Sc2Ge (P63/mmc)

Sc2Ge was modelled from Sc2Al (P63/mmc) by replacing Al by Ge.

Structure relaxed by PBEsol in a DFT program. Relaxed separately: the machine-learned potential PET-OMAD-S.

Computing times, on virtual CPUs of a shared Intel Xeon (Granite Rapids) server
Method | k-points | One run
PBEsol | 10×10×7 | 37 s on 1 CPU
r2SCAN | 10×10×7 | 27 s on 1 CPU
PET-OMAD-S | n/a | under 1 s on 1 CPU
One run is the wall time to compute the 6-atom cell from scratch, at fixed geometry with those k-points, plus any analysis of its bands, orbitals and charges, which differs between methods.

The plasma energy is the unscreened one, from the bands' slopes on the Fermi surface, which was sampled on a fine grid of its own, and not on the k-mesh. It is not the plasmon's energy, which is shifted by transitions between bands. Among metals that have been measured, Drude fits to optical data mostly come within 10% of such values for simple and noble metals. They are up to about 40% lower for transition metals and their compounds, and lower still for strongly correlated ones. The mean over directions is a root mean square, and can be far from the value in any one direction: here the values in the basal plane and along c differ by a factor of up to 1.9. The product ρλ of resistivity and mean free path follows from the Fermi surface alone, which was sampled on a fine grid of its own, and not on the k-mesh. It assumes one mean free path λ for all electrons, and gives neither ρ nor λ by itself. The smaller it is, the less resistivity a thin film's or wire's surfaces add. As a guide to real films it is rough: among metals that have been measured, fits to resistivity against thickness match it for some, and are larger for most, at times tenfold. The mean over directions is a harmonic one, and can be far from the value in any one direction: here the values in the basal plane and along c differ by a factor of up to 3.4.

The crystal is hexagonal (P63/mmc). Its primitive cell in JSON:
{"lattice_angstrom": [[4.7323, 0.0, 0.0], [-2.3662, 4.0983, 0.0], [0.0, 0.0, 5.8674]], "species": ["Ge", "Ge", "Sc", "Sc", "Sc", "Sc"], "fractional": [[0.3333, 0.6667, 0.25], [0.6667, 0.3333, 0.75], [0.0, 0.0, 0.0], [0.0, 0.0, 0.5], [0.3333, 0.6667, 0.75], [0.6667, 0.3333, 0.25]]}

Property | PBEsol | PET-OMAD-S
Formation energy (eV/atom) | −0.678 | −0.682
Volume per atom (Å³) | 18.97 | 18.81
Drude plasma energy (mean over directions), in eV | 3.56 | n/a
Resistivity times mean free path, ρλ (mean over directions), in 10⁻¹⁶ Ω m² | 10.5 | n/a

It has no band gap in PBEsol, and the states at the Fermi level are mainly Sc d.

At 0 K, PBEsol finds an imaginary vibration in a supercell of 108 atoms, which may only come from too few k-points, though r2SCAN in a DFT program finds no imaginary vibration at the zone centre.